Relaxed structures: TiMo2

Biaxial strain was applied to TiMo2 in the (010) plane. Positive strain is tensile. Indices refer to the conventional cell of the ordered crystal (Fmmm). On the cubic axes of the simpler crystal in which Ti and Mo aren't told apart, (010) is of the type {110}. The atoms and the rest of the lattice relaxed, so that the only stress is the imposed one.

TiMo2 (Fmmm), +0.5% biaxial strain in the (010) plane, relaxed in PBEsol (VASP):
{"group": "Fmmm", "cell": {"a": 3.133, "b": 4.494, "c": 13.186}, "sites": [["Mo", "8i", 0, 0, 0.1681], ["Ti", "4b", 0, 0, 0.5]]}

TiMo2 (Fmmm), +0.5% biaxial strain in the (010) plane, relaxed in PBE (CP2K):
{"group": "Fmmm", "cell": {"a": 3.175, "b": 4.554, "c": 13.352}, "sites": [["Mo", "8i", 0, 0, 0.1683], ["Ti", "4b", 0, 0, 0.5]]}

TiMo2 (Fmmm), +1% biaxial strain in the (010) plane, relaxed in PBEsol (VASP):
{"group": "Fmmm", "cell": {"a": 3.149, "b": 4.471, "c": 13.251}, "sites": [["Mo", "8i", 0, 0, 0.168], ["Ti", "4b", 0, 0, 0.5]]}

TiMo2 (Fmmm), +1% biaxial strain in the (010) plane, relaxed in PBE (CP2K):
{"group": "Fmmm", "cell": {"a": 3.191, "b": 4.53, "c": 13.418}, "sites": [["Mo", "8i", 0, 0, 0.1682], ["Ti", "4b", 0, 0, 0.5]]}

TiMo2 (Fmmm), +1.5% biaxial strain in the (010) plane, relaxed in PBEsol (VASP):
{"group": "Fmmm", "cell": {"a": 3.164, "b": 4.449, "c": 13.317}, "sites": [["Mo", "8i", 0, 0, 0.168], ["Ti", "4b", 0, 0, 0.5]]}

TiMo2 (Fmmm), +1.5% biaxial strain in the (010) plane, relaxed in PBE (CP2K):
{"group": "Fmmm", "cell": {"a": 3.207, "b": 4.507, "c": 13.485}, "sites": [["Mo", "8i", 0, 0, 0.1682], ["Ti", "4b", 0, 0, 0.5]]}

TiMo2 (Fmmm), +1.5% biaxial strain in the (010) plane, other dimensions held, relaxed in PBEsol (VASP):
{"group": "Fmmm", "cell": {"a": 3.164, "b": 4.517, "c": 13.317}, "sites": [["Mo", "8i", 0, 0, 0.1685], ["Ti", "4b", 0, 0, 0.5]]}

TiMo2 (Fmmm), +1.5% biaxial strain in the (010) plane, other dimensions held, relaxed in PBE (CP2K):
{"group": "Fmmm", "cell": {"a": 3.207, "b": 4.577, "c": 13.485}, "sites": [["Mo", "8i", 0, 0, 0.1687], ["Ti", "4b", 0, 0, 0.5]]}
